Relaxed structures: AgCu2Sn

The amount of As in AgCu2Sn was varied, by putting it in place of one Sn atom (site 2 of 2) in cells of 32 and 16 atoms. In each cell the atoms and the lattice relaxed.

AgCu2Sn (Amm2), relaxed in MS2 (VASP):
{"group": "Amm2", "cell": {"a": 4.351, "b": 5.643, "c": 9.931}, "sites": [["Ag", "4e", 0.5, 0.2431, 0.9237], ["Cu", "2a", 0, 0, 0.8365], ["Cu", "2b", 0.5, 0, 0.1584], ["Cu", "4d", 0, 0.2315, 0.0834], ["Sn", "2a", 0, 0, 0.3223], ["Sn", "2b", 0.5, 0, 0.6686]]}

As substituting for Sn (site 2 of 2) in AgCu2Sn (Amm2), 12.5% As, relaxed in PBEsol (VASP):
{"group": "Cmm2", "cell": {"a": 8.645, "b": 11.292, "c": 10.074}, "sites": [["Ag", "8f", 0.2298, 0.1287, 0.5757], ["Ag", "8f", 0.2463, 0.1214, 0.0751], ["As", "2a", 0, 0, 0.6934], ["Cu", "2a", 0, 0, 0.1625], ["Cu", "2b", 0, 0.5, 0.1376], ["Cu", "4c", 0.25, 0.25, 0.3427], ["Cu", "4d", 0.2497, 0.5, 0.8389], ["Cu", "4e", 0, 0.1132, 0.3906], ["Cu", "4e", 0, 0.1142, 0.9131], ["Cu", "4e", 0, 0.2564, 0.6836], ["Cu", "4e", 0, 0.3318, 0.4449], ["Cu", "4e", 0, 0.3863, 0.9097], ["Sn", "2b", 0, 0.5, 0.6634], ["Sn", "4c", 0.25, 0.25, 0.8343], ["Sn", "4d", 0.2249, 0.5, 0.3331], ["Sn", "4e", 0, 0.2549, 0.1791]]}

As substituting for Sn (site 2 of 2) in AgCu2Sn (Amm2), 25% As, relaxed in PBEsol (VASP):
16
Lattice="5.6201 0 0 2.81 -5.0112 4.3218 -2.81 -5.0112 -4.3218" pbc="T T T"
Cu 2.81 -6.611 -2.175
Sn 0 -6.687 -2.101
Ag 1.44 -4.241 -2.007
Ag 4.18 -4.241 -2.007
Cu 0 -8.533 0
Sn 2.81 -8.413 0
Cu 1.542 -6.029 0
Cu 4.078 -6.029 0
Cu 2.81 -3.085 0
As 0 -2.974 0
Cu 1.322 -0.777 0
Cu 4.298 -0.777 0
Ag 1.44 -4.241 2.007
Ag 4.18 -4.241 2.007
Sn 5.62 -6.687 2.101
Cu 2.81 -6.611 2.175

As substituting for Sn (site 2 of 2) in AgCu2Sn (Amm2), 25% As, relaxed in MS2 (VASP):
16
Lattice="5.5965 0 0 2.7983 -5.0203 4.3041 -2.7983 -5.0203 -4.3041" pbc="T T T"
Cu 2.798 -6.613 -2.156
Sn 0 -6.695 -2.087
Ag 1.433 -4.251 -1.953
Ag 4.164 -4.251 -1.953
Cu 0 -8.55 0
Sn 2.798 -8.478 0
Cu 1.532 -6.13 0
Cu 4.064 -6.13 0
Cu 2.798 -2.988 0
As 0 -2.93 0
Cu 1.313 -0.75 0
Cu 4.284 -0.75 0
Ag 1.433 -4.251 1.953
Ag 4.164 -4.251 1.953
Sn 5.597 -6.695 2.087
Cu 2.798 -6.613 2.156
